Relaxed structures: La2AuAgSb4

In La2AuAgSb4, one Ag atom in 4 was replaced by Cu or In. All runs used one cell of 32 atoms, in which the atoms and the lattice relaxed.

Cu substituting for Ag in La2AuAgSb4 (P-4m2), 1 in 4, relaxed in PBEsol:
{"group": "I-4m2", "cell": {"a": 8.777, "c": 20.96}, "sites": [["Ag", "2b", 0, 0, 0.5], ["Ag", "4f", 0, 0.5, 0.5007], ["Au", "8g", 0.2483, 0.2483, 0.5], ["Cu", "2a", 0, 0, 0], ["La", "8i", 0, 0.2496, 0.8729], ["La", "8i", 0, 0.2523, 0.3727], ["Sb", "2c", 0, 0.5, 0.25], ["Sb", "2d", 0, 0.5, 0.75], ["Sb", "4e", 0, 0, 0.2502], ["Sb", "8h", 0.25, 0.25, 0.25], ["Sb", "8i", 0, 0.2438, 0.0816], ["Sb", "8i", 0, 0.249, 0.5866]]}

In substituting for Ag in La2AuAgSb4 (P-4m2), 1 in 4, relaxed in PBEsol:
{"group": "I-4m2", "cell": {"a": 8.825, "c": 20.972}, "sites": [["Ag", "2b", 0, 0, 0.5], ["Ag", "4f", 0, 0.5, 0.0017], ["Au", "8g", 0.2494, 0.2494, 0], ["In", "2a", 0, 0, 0], ["La", "8i", 0, 0.2446, 0.3712], ["La", "8i", 0, 0.2527, 0.8694], ["Sb", "2c", 0, 0.5, 0.25], ["Sb", "2d", 0, 0.5, 0.75], ["Sb", "4e", 0, 0, 0.2501], ["Sb", "8h", 0.2497, 0.2503, 0.25], ["Sb", "8i", 0, 0.2522, 0.5852], ["Sb", "8i", 0, 0.2529, 0.0904]]}
